Relaxed structures: In4P2AsSb

The amount of S in In4P2AsSb was varied, by putting it in place of one As atom (site 1 of 2) in cells of 64 and 32 atoms. In each cell the atoms and the lattice relaxed.

In4P2AsSb (Amm2), relaxed in r2SCAN:
{"group": "Amm2", "cell": {"a": 4.326, "b": 8.657, "c": 24.439}, "sites": [["As", "2b", 0.5, 0, 0.0023], ["As", "2b", 0.5, 0, 0.7477], ["In", "2a", 0, 0, 0.1821], ["In", "2a", 0, 0, 0.4269], ["In", "2a", 0, 0, 0.6849], ["In", "2a", 0, 0, 0.9395], ["In", "4e", 0.5, 0.2338, 0.8166], ["In", "4e", 0.5, 0.244, 0.0665], ["P", "4d", 0, 0.2386, 0.8751], ["P", "4d", 0, 0.2495, 0.625], ["Sb", "2b", 0.5, 0, 0.2526], ["Sb", "2b", 0.5, 0, 0.4976]]}

In4P2AsSb (Amm2), relaxed in PBEsol:
{"group": "Amm2", "cell": {"a": 4.303, "b": 8.622, "c": 24.335}, "sites": [["As", "2b", 0.5, 0, 0.0023], ["As", "2b", 0.5, 0, 0.7477], ["In", "2a", 0, 0, 0.1818], ["In", "2a", 0, 0, 0.4266], ["In", "2a", 0, 0, 0.6848], ["In", "2a", 0, 0, 0.9394], ["In", "4e", 0.5, 0.2336, 0.8166], ["In", "4e", 0.5, 0.244, 0.0666], ["P", "4d", 0, 0.2387, 0.8751], ["P", "4d", 0, 0.2494, 0.6251], ["Sb", "2b", 0.5, 0, 0.2528], ["Sb", "2b", 0.5, 0, 0.4976]]}

In4P2AsSb (Amm2), relaxed in HSE06:
{"group": "Amm2", "cell": {"a": 4.322, "b": 8.643, "c": 24.445}, "sites": [["As", "2b", 0.5, 0, 0.0022], ["As", "2b", 0.5, 0, 0.7479], ["In", "2a", 0, 0, 0.182], ["In", "2a", 0, 0, 0.4271], ["In", "2a", 0, 0, 0.685], ["In", "2a", 0, 0, 0.9393], ["In", "4e", 0.5, 0.2343, 0.8166], ["In", "4e", 0.5, 0.244, 0.0666], ["P", "4d", 0, 0.2391, 0.875], ["P", "4d", 0, 0.2495, 0.625], ["Sb", "2b", 0.5, 0, 0.2524], ["Sb", "2b", 0.5, 0, 0.4977]]}

S substituting for As (site 1 of 2) in In4P2AsSb (Amm2), 12.5% S, relaxed in r2SCAN:
64
Lattice="-8.6603 8.649 0 -8.6622 -8.651 0 -4.3301 4.3245 12.2499" pbc="T T T"
As -15.157 -0.002 0.083
As -10.821 0.003 0.056
As -6.496 -0.001 0.071
As -2.171 -0.005 0.056
In -15.155 -2.124 1.646
In -10.823 -2.119 1.611
In -6.499 -2.12 1.637
In -15.16 2.121 1.646
In -10.823 2.117 1.629
In -6.493 2.118 1.637
In -2.169 2.117 1.611
In -10.83 6.531 1.629
P -8.685 -6.482 3.069
P -12.969 -2.171 3.069
P -8.68 -2.169 3.069
P -12.99 2.17 3.062
P -8.659 2.17 3.062
P -4.312 2.168 3.069
P -12.994 6.478 3.062
P -8.663 6.478 3.062
In -8.638 -4.326 4.512
In -12.998 0.005 4.455
In -8.653 0.005 4.455
In -4.339 -0.007 4.455
In -12.994 4.324 4.532
In -8.658 4.324 4.532
In -4.354 4.324 4.512
In -8.654 8.643 4.455
S -10.827 -4.326 6.085
As -15.17 4.324 6.082
As -10.826 4.324 6.074
As -6.482 4.324 6.082
Sb -15.157 -0.002 6.185
Sb -10.826 -0.021 6.171
Sb -6.496 -0.001 6.187
Sb -10.826 8.669 6.171
In -10.826 -2.29 7.78
In -19.488 2.287 7.78
In -15.15 2.296 7.759
In -10.826 2.292 7.759
In -6.503 2.297 7.76
In -15.15 6.351 7.76
In -10.826 6.355 7.759
In -6.502 6.351 7.759
P -12.992 -2.286 9.181
P -17.322 2.283 9.181
P -12.989 2.259 9.186
P -8.663 2.256 9.188
P -4.332 2.281 9.183
P -17.321 6.366 9.183
P -12.989 6.391 9.188
P -8.663 6.389 9.186
In -12.981 -0.007 10.444
In -8.671 8.654 10.444
In -8.669 -0.006 10.452
In -12.983 8.654 10.452
In -12.988 -4.328 10.791
In -17.327 4.325 10.791
In -12.984 4.325 10.769
In -8.669 4.322 10.769
Sb -15.157 -0.002 12.162
Sb -10.829 -0.004 12.189
Sb -15.156 8.648 12.174
Sb -10.823 8.652 12.189

S substituting for As (site 1 of 2) in In4P2AsSb (Amm2), 12.5% S, relaxed in PBEsol:
64
Lattice="-8.6159 8.6053 0 -8.619 -8.6085 0 -4.3079 4.3027 12.1898" pbc="T T T"
As -15.081 -0.003 0.089
As -10.765 0.003 0.057
As -6.463 -0.001 0.076
As -2.161 -0.006 0.057
In -15.076 -2.119 1.642
In -10.768 -2.112 1.603
In -6.468 -2.114 1.634
In -15.085 2.113 1.642
In -10.767 2.109 1.622
In -6.458 2.112 1.634
In -2.158 2.109 1.603
In -10.775 6.494 1.622
P -12.923 2.16 3.047
P -8.614 2.161 3.047
P -12.928 6.442 3.047
P -8.619 6.443 3.047
P -8.643 -6.449 3.055
P -12.902 -2.162 3.055
P -8.637 -2.16 3.055
P -4.289 2.158 3.055
In -12.933 0.005 4.431
In -8.609 0.006 4.432
In -4.317 -0.008 4.432
In -8.609 8.598 4.431
In -8.6 -4.305 4.492
In -12.93 4.301 4.507
In -8.612 4.302 4.507
In -4.327 4.303 4.492
S -10.773 -4.305 6.049
As -10.771 4.301 6.041
Sb -10.771 -0.02 6.143
As -15.092 4.301 6.051
As -6.45 4.302 6.051
Sb -10.771 8.623 6.143
Sb -15.081 -0.003 6.158
Sb -6.463 -0.001 6.16
In -10.772 -2.286 7.738
In -19.389 2.28 7.738
In -15.073 2.285 7.724
In -10.771 2.282 7.723
In -6.47 2.286 7.725
In -15.072 6.317 7.725
In -10.771 6.321 7.723
In -6.469 6.318 7.724
P -12.927 -2.279 9.136
P -12.922 2.248 9.143
P -8.62 2.246 9.144
P -17.234 2.274 9.136
P -4.309 2.273 9.137
P -17.233 6.33 9.137
P -12.922 6.357 9.144
P -8.62 6.355 9.143
In -12.913 -0.01 10.384
In -8.627 -0.009 10.392
In -12.915 8.612 10.392
In -8.629 8.613 10.384
In -12.921 -4.308 10.741
In -17.24 4.303 10.741
In -12.916 4.304 10.718
In -8.626 4.299 10.718
Sb -15.081 -0.003 12.095
Sb -10.775 -0.005 12.127
Sb -15.079 8.604 12.108
Sb -10.767 8.608 12.127

S substituting for As (site 1 of 2) in In4P2AsSb (Amm2), 12.5% S, relaxed in HSE06:
64
Lattice="-8.652 8.6425 0 -8.6542 -8.6447 0 -4.326 4.3213 12.2419" pbc="T T T"
As -15.143 -0.002 0.079
As -10.811 0.003 0.053
As -6.49 -0.001 0.067
As -2.169 -0.004 0.053
In -15.141 -2.121 1.644
In -10.813 -2.117 1.611
In -6.492 -2.118 1.636
In -15.145 2.118 1.644
In -10.813 2.114 1.628
In -6.487 2.116 1.636
In -2.166 2.115 1.611
In -10.819 6.527 1.628
P -8.676 -6.477 3.067
P -12.958 -2.17 3.067
P -8.671 -2.168 3.067
P -12.977 2.168 3.061
P -8.65 2.168 3.06
P -4.309 2.167 3.067
P -12.981 6.473 3.06
P -8.654 6.473 3.061
In -8.629 -4.323 4.51
In -12.986 0.005 4.451
In -8.645 0.005 4.45
In -4.335 -0.007 4.45
In -12.982 4.32 4.53
In -8.65 4.32 4.53
In -4.351 4.321 4.51
In -8.646 8.636 4.451
S -10.817 -4.323 6.085
As -15.155 4.32 6.082
As -10.816 4.32 6.074
As -6.476 4.321 6.082
Sb -15.143 -0.002 6.177
Sb -10.816 -0.021 6.163
Sb -6.49 -0.001 6.179
Sb -10.816 8.662 6.163
In -10.816 -2.285 7.774
In -19.47 2.281 7.774
In -15.136 2.289 7.754
In -10.815 2.286 7.754
In -6.496 2.289 7.755
In -15.136 6.351 7.755
In -10.816 6.355 7.754
In -6.496 6.352 7.754
P -12.98 -2.28 9.175
P -17.306 2.276 9.175
P -12.977 2.252 9.18
P -8.655 2.25 9.181
P -4.327 2.275 9.176
P -17.305 6.366 9.176
P -12.977 6.391 9.181
P -8.655 6.389 9.18
In -12.969 -0.007 10.443
In -8.663 8.648 10.443
In -8.661 -0.006 10.451
In -12.971 8.647 10.451
In -12.976 -4.325 10.778
In -17.31 4.321 10.778
In -12.972 4.322 10.756
In -8.66 4.319 10.756
Sb -15.143 -0.002 12.158
Sb -10.819 -0.004 12.184
Sb -15.142 8.642 12.17
Sb -10.813 8.645 12.184

S substituting for As (site 1 of 2) in In4P2AsSb (Amm2), 25% S, relaxed in r2SCAN:
32
Lattice="8.6838 0 0 0 -8.6571 0 4.3419 -4.3285 -12.2364" pbc="T T T"
As 6.513 -4.329 -12.16
As 10.855 -4.329 -12.188
In 6.513 -10.865 -10.589
In 10.855 -10.867 -10.625
In 6.513 -6.449 -10.589
In 10.855 -6.447 -10.625
P 4.323 -10.811 -9.172
P 8.702 -10.811 -9.172
P 4.323 -6.503 -9.172
P 8.702 -6.503 -9.172
In 4.354 -4.329 -7.794
In 8.672 -4.329 -7.794
In 4.357 -8.657 -7.72
In 8.669 -8.657 -7.72
As 6.513 -8.657 -6.153
S 10.855 -8.657 -6.142
Sb 2.171 -4.329 -6.089
Sb 6.513 -4.329 -6.064
In 2.171 -6.613 -4.46
In 6.513 -6.623 -4.485
In 2.171 -2.045 -4.46
In 6.513 -2.034 -4.485
P 4.342 -6.605 -3.066
P 8.683 -6.605 -3.066
P 4.342 -2.052 -3.066
P 8.683 -2.052 -3.066
In 4.328 -4.329 -1.802
In 8.698 -4.329 -1.802
In 4.332 -8.657 -1.466
In 8.693 -8.657 -1.466
Sb 2.171 -4.329 -0.057
Sb 6.513 -4.329 -0.09

S substituting for As (site 1 of 2) in In4P2AsSb (Amm2), 25% S, relaxed in PBEsol:
32
Lattice="8.6413 0 0 0 -8.615 0 4.3206 -4.3075 -12.1644" pbc="T T T"
As 6.481 -4.307 -12.075
As 10.802 -4.307 -12.115
In 10.802 -10.809 -10.565
In 10.802 -6.421 -10.565
In 6.481 -10.805 -10.518
In 6.481 -6.425 -10.518
P 4.299 -10.756 -9.118
P 8.663 -10.756 -9.118
P 4.299 -6.474 -9.118
P 8.663 -6.474 -9.118
In 4.333 -4.307 -7.751
In 8.629 -4.307 -7.751
In 4.333 -8.615 -7.673
In 8.629 -8.615 -7.673
As 6.481 -8.615 -6.117
S 10.802 -8.615 -6.112
Sb 2.16 -4.308 -6.053
Sb 6.481 -4.307 -6.025
In 6.481 -6.591 -4.455
In 6.481 -2.024 -4.455
In 2.16 -6.584 -4.438
In 2.16 -2.031 -4.438
P 4.32 -6.577 -3.047
P 8.642 -6.577 -3.047
P 4.32 -2.038 -3.047
P 8.642 -2.038 -3.047
In 4.301 -4.307 -1.803
In 8.661 -4.307 -1.803
In 4.308 -8.615 -1.452
In 8.654 -8.615 -1.452
Sb 2.16 -4.307 -0.059
Sb 6.481 -4.307 -0.102

S substituting for As (site 1 of 2) in In4P2AsSb (Amm2), 25% S, relaxed in HSE06:
32
Lattice="8.6506 0 0 0 -8.6552 0 4.3253 -4.3276 -12.2588" pbc="T T T"
As 6.488 -4.328 -12.19
As 10.813 -4.328 -12.214
In 6.488 -10.868 -10.613
In 10.813 -10.868 -10.646
In 6.488 -6.443 -10.613
In 10.813 -6.442 -10.646
P 4.308 -10.812 -9.189
P 8.668 -10.812 -9.189
P 4.308 -6.498 -9.189
P 8.668 -6.498 -9.189
In 4.338 -4.328 -7.811
In 8.638 -4.328 -7.811
In 4.339 -8.655 -7.738
In 8.637 -8.655 -7.738
As 6.488 -8.655 -6.16
S 10.813 -8.655 -6.144
Sb 2.163 -4.328 -6.098
Sb 6.488 -4.328 -6.075
In 2.163 -6.609 -4.472
In 6.488 -6.618 -4.496
In 2.163 -2.046 -4.472
In 6.488 -2.037 -4.496
P 4.327 -6.596 -3.068
P 8.649 -6.596 -3.068
P 4.327 -2.059 -3.068
P 8.649 -2.059 -3.068
In 4.312 -4.328 -1.797
In 8.664 -4.328 -1.797
In 4.317 -8.655 -1.48
In 8.659 -8.655 -1.48
Sb 6.488 -4.328 -0.08
Sb 2.163 -4.328 -0.048
